HfZr4Zn5 (P4/mmm)

The starting structure is a calculated one from the Alexandria database (agm003645449).

Method
Our DFT code relaxed the cell in r2SCAN, with our DFT code's soft PAW datasets, plane waves to 500 eV, Gaussian smearing of 0.1 eV. A copy was also relaxed with the hybrid HSE06 (our DFT code), PBEsol (our DFT code) and the machine-learned potential PET-OMat-S.

Computing times, on virtual CPUs of a shared AMD EPYC server
Method | k-points | One run
r2SCAN (our DFT code) | 10×10×2 | 73 s on 1 CPU
r2SCAN (VASP) | 10×10×2 | not given
PBEsol (our DFT code) | 10×10×2 | 34 s on 1 CPU
OFR2 (VASP) | 10×10×2 | not given
r2SCAN+SOC (our DFT code) | 10×10×2 | 76 s on 2 CPUs
HSEsol+SOC (our DFT code) | 10×10×2 | 2.6 min on 16 CPUs
HSE06 (our DFT code) | 10×10×2 | 41 s on 8 CPUs
PET-OMat-S | n/a | under 1 s on 1 CPU
One run is the wall time to compute the 10-atom cell from scratch, at fixed geometry with those k-points, plus any analysis of its bands, orbitals and charges, which differs between methods.

HSE06 tends to make a metal's bands too wide and its moments too large, so a GGA is often nearer to measurement. The density of states is a broadened average over interpolated bands, and can be 20% or more from the value at the Fermi level itself. The k-mesh alone can make changes of about 3% in the density of states, so its trend here is hardly resolved.

Structure
data_HfZr4Zn5
_symmetry_space_group_name_H-M 'P4/mmm'
_symmetry_Int_Tables_number 123
_cell_length_a 3.313
_cell_length_b 3.313
_cell_length_c 16.584
_cell_angle_alpha 90
_cell_angle_beta 90
_cell_angle_gamma 90
loop_
_atom_site_label
_atom_site_fract_x
_atom_site_fract_y
_atom_site_fract_z
Zn1 0.5 0.5 0.5
Zn2 0.5 0.5 0.0964
Zn3 0.5 0.5 0.2991
Zr1 0 0 0.1984
Zr2 0 0 0.3994
Hf1 0 0 0

Stability
At 0 K, PBEsol finds no imaginary vibration at the zone centre.

Properties
Property | r2SCAN | HSE06 | PBEsol | PET-OMat-S
Formation energy (eV/atom) | −0.307 | −0.276 | −0.284 | −0.272
Volume per atom (Å³) | 18.21 | 18.39 | 17.73 | 18.50
Bulk modulus (GPa) | n/a | 113 | 120 | 106
Density of states at E_F (states/eV per atom) | 0.25 | 0.20 | 0.27 | n/a
Shear modulus (GPa) | n/a | 57 | 51 | 39
Debye temperature from elasticity (K) | n/a | 338 | 321 | 282

It has no band gap in r2SCAN, and the states at the Fermi level are mainly Zr d. It has none in HSEsol+SOC or HSE06 either.